Relaxed structures: Ba2MgMoO6

In Ba2MgMoO6, a fraction x of the Ba atoms was replaced by Ca. Every composition used one cell of 10 atoms with 2 of these sites, and the atoms and the lattice relaxed.

Ba2MgMoO6 (Fm-3m), relaxed in HSE06 (VASP):
{"group": "Fm-3m", "cell": {"a": 8.075}, "sites": [["Ba", "8c", 0.25, 0.25, 0.25], ["Mg", "4a", 0, 0, 0], ["Mo", "4b", 0, 0, 0.5], ["O", "24e", 0, 0, 0.2629]]}

Ba2MgMoO6 (Fm-3m), relaxed in PBEsol (VASP):
{"group": "Fm-3m", "cell": {"a": 8.049}, "sites": [["Ba", "8c", 0.25, 0.25, 0.25], ["Mg", "4a", 0, 0, 0], ["Mo", "4b", 0, 0, 0.5], ["O", "24e", 0, 0, 0.2608]]}

Ba2MgMoO6 (Fm-3m), relaxed in WC (ABINIT):
{"group": "Fm-3m", "cell": {"a": 8.065}, "sites": [["Ba", "8c", 0.25, 0.25, 0.25], ["Mg", "4a", 0, 0, 0], ["Mo", "4b", 0, 0, 0.5], ["O", "24e", 0, 0, 0.2612]]}

Ba2MgMoO6 (Fm-3m), relaxed in r2SCANh (VASP):
{"group": "Fm-3m", "cell": {"a": 8.075}, "sites": [["Ba", "8c", 0.25, 0.25, 0.25], ["Mg", "4a", 0, 0, 0], ["Mo", "4b", 0, 0, 0.5], ["O", "24e", 0, 0, 0.2619]]}

Ba2MgMoO6 (Fm-3m), relaxed in LDA (SIESTA):
{"group": "Fm-3m", "cell": {"a": 8.002}, "sites": [["Ba", "8c", 0.25, 0.25, 0.25], ["Mg", "4a", 0, 0, 0], ["Mo", "4b", 0, 0, 0.5], ["O", "24e", 0, 0, 0.2602]]}

BaCaMgMoO6 (F-43m), unstable to distortion according to a learned potential, relaxed in PBEsol (VASP):
{"group": "F-43m", "cell": {"a": 7.914}, "sites": [["Ba", "4c", 0.25, 0.25, 0.25], ["Ca", "4d", 0.25, 0.25, 0.75], ["Mg", "4a", 0, 0, 0], ["Mo", "4b", 0, 0, 0.5], ["O", "24f", 0, 0, 0.2584]]}

BaCaMgMoO6 (F-43m), unstable to distortion according to a learned potential, relaxed in r2SCAN (VASP):
{"group": "F-43m", "cell": {"a": 7.945}, "sites": [["Ba", "4c", 0.25, 0.25, 0.25], ["Ca", "4d", 0.25, 0.25, 0.75], ["Mg", "4a", 0, 0, 0], ["Mo", "4b", 0, 0, 0.5], ["O", "24f", 0, 0, 0.2587]]}

BaCaMgMoO6 (F-43m), unstable to distortion according to a learned potential, relaxed in WC (ABINIT):
{"group": "F-43m", "cell": {"a": 7.924}, "sites": [["Ba", "4c", 0.25, 0.25, 0.25], ["Ca", "4d", 0.25, 0.25, 0.75], ["Mg", "4a", 0, 0, 0], ["Mo", "4b", 0, 0, 0.5], ["O", "24f", 0, 0, 0.2586]]}

BaCaMgMoO6 (F-43m), unstable to distortion according to a learned potential, relaxed in r2SCANh (VASP):
{"group": "F-43m", "cell": {"a": 7.925}, "sites": [["Ba", "4d", 0.25, 0.25, 0.75], ["Ca", "4c", 0.25, 0.25, 0.25], ["Mg", "4a", 0, 0, 0], ["Mo", "4b", 0, 0, 0.5], ["O", "24f", 0, 0, 0.2591]]}

BaCaMgMoO6 (F-43m), unstable to distortion according to a learned potential, relaxed in LDA (SIESTA):
{"group": "F-43m", "cell": {"a": 7.86}, "sites": [["Ba", "4d", 0.25, 0.25, 0.75], ["Ca", "4c", 0.25, 0.25, 0.25], ["Mg", "4a", 0, 0, 0], ["Mo", "4b", 0, 0, 0.5], ["O", "24f", 0, 0, 0.2576]]}

Ca2MgMoO6 (Fm-3m), unstable to distortion according to a learned potential, relaxed in PBEsol (VASP):
{"group": "Fm-3m", "cell": {"a": 7.757}, "sites": [["Ca", "8c", 0.25, 0.25, 0.25], ["Mg", "4a", 0, 0, 0], ["Mo", "4b", 0, 0, 0.5], ["O", "24e", 0, 0, 0.2556]]}

Ca2MgMoO6 (Fm-3m), unstable to distortion according to a learned potential, relaxed in r2SCAN (VASP):
{"group": "Fm-3m", "cell": {"a": 7.771}, "sites": [["Ca", "8c", 0.25, 0.25, 0.25], ["Mg", "4a", 0, 0, 0], ["Mo", "4b", 0, 0, 0.5], ["O", "24e", 0, 0, 0.2557]]}

Ca2MgMoO6 (Fm-3m), unstable to distortion according to a learned potential, relaxed in WC (ABINIT):
{"group": "Fm-3m", "cell": {"a": 7.757}, "sites": [["Ca", "8c", 0.25, 0.25, 0.25], ["Mg", "4a", 0, 0, 0], ["Mo", "4b", 0, 0, 0.5], ["O", "24e", 0, 0, 0.2557]]}

Ca2MgMoO6 (Fm-3m), unstable to distortion according to a learned potential, relaxed in r2SCANh (VASP):
{"group": "Fm-3m", "cell": {"a": 7.752}, "sites": [["Ca", "8c", 0.25, 0.25, 0.25], ["Mg", "4a", 0, 0, 0], ["Mo", "4b", 0, 0, 0.5], ["O", "24e", 0, 0, 0.2561]]}

Ca2MgMoO6 (Fm-3m), unstable to distortion according to a learned potential, relaxed in LDA (SIESTA):
{"group": "Fm-3m", "cell": {"a": 7.693}, "sites": [["Ca", "8c", 0.25, 0.25, 0.25], ["Mg", "4a", 0, 0, 0], ["Mo", "4b", 0, 0, 0.5], ["O", "24e", 0, 0, 0.2547]]}
